Orthorhombic Eu2CrC2 from first principles

The starting structure is that of Lu2ReC2 (Pnma), with Lu replaced by Eu, and Re replaced by Cr.

Method
VASP relaxed the atoms and the lattice in PBE+U, with PBE PAW potentials (C, Cr_pv, Eu), a 520 eV cutoff, Gaussian smearing of 0.1 eV, U = 6 eV on Eu f and 4×5×3 k-points along the computed cell's own vectors. The spins are collinear and spin–orbit coupling is left out, so no moment has an orbital part. An atom's moment is the part within a sphere round it, so the atoms' moments needn't add up to the cell's. In a test, such moments on V to Ni lay typically 0.2 to 0.4 μB from measured ordered moments.

Computing times, on virtual CPUs of a shared Intel Xeon server
Method | k-points | Work | Runs | Total CPU time
PBE+U (VASP) | 4×5×3 | 1 cell of 20 atoms, relaxed | 6 | 73 h
A total includes any relaxation, mostly from another method's geometry, and further runs for band edges, spin states, other properties or references, whose cells and meshes can differ.

The atoms moved far, or the cell changed much in shape, as it relaxed. So its bonds may not be those of the starting structure. The PBE+U formation energy is against the pure elements, each relaxed by the same method, and has no fitted corrections. In a test on known compounds, such values lay typically 0.05 eV per atom from measured enthalpies, and over 0.18 in one case of ten.

Structure
The crystal is orthorhombic (Pnma). Its 20-atom cell in JSON:
{"lattice_angstrom": [[6.5687, 0.0, 0.0], [0.0, 5.2825, 0.0], [0.0, 0.0, 11.2296]], "species": ["C", "C", "C", "C", "C", "C", "C", "C", "Cr", "Cr", "Cr", "Cr", "Eu", "Eu", "Eu", "Eu", "Eu", "Eu", "Eu", "Eu"], "fractional": [[0.5326, 0.25, 0.2444], [0.0326, 0.25, 0.2556], [0.4674, 0.75, 0.7556], [0.9674, 0.75, 0.7444], [0.2335, 0.25, 0.011], [0.7335, 0.25, 0.489], [0.7665, 0.75, 0.989], [0.2665, 0.75, 0.511], [0.7715, 0.25, 0.3339], [0.2715, 0.25, 0.1661], [0.2285, 0.75, 0.6661], [0.7285, 0.75, 0.8339], [0.3167, 0.25, 0.4581], [0.8167, 0.25, 0.0419], [0.6833, 0.75, 0.5419], [0.1833, 0.75, 0.9581], [0.9401, 0.25, 0.6901], [0.4401, 0.25, 0.8099], [0.0599, 0.75, 0.3099], [0.5599, 0.75, 0.1901]]}

Spin moments in μB, in the same order of atoms:
PBE+U: 0.02 0.02 0.02 0.02 0.00 0.00 0.00 0.00 −0.81 −0.81 −0.81 −0.81 6.68 6.68 6.68 6.68 6.73 6.73 6.73 6.73

Results
Net spin moment of the 20-atom cell: PBE+U gives 53.33 μB
Formation energy: PBE+U gives 0.216 eV/atom
Volume: PBE+U gives 19.48 Å³ per atom

In PBE+U the state given has antiparallel spins that don't cancel, and no gap or one of under 0.1 eV. Its spins started with sizes of 3 μB on Cr and 7 μB on Eu. The crystal was relaxed from a start with the spin of Eu opposed to those of the 3d metals. No other order was tried, so the true one is left open. The relaxation kept the symmetry of the atoms and their starting spins. Any distortions of under 0.02 Å were then averaged out.

As the formation energy is positive, the crystal is unstable against its elements in this method.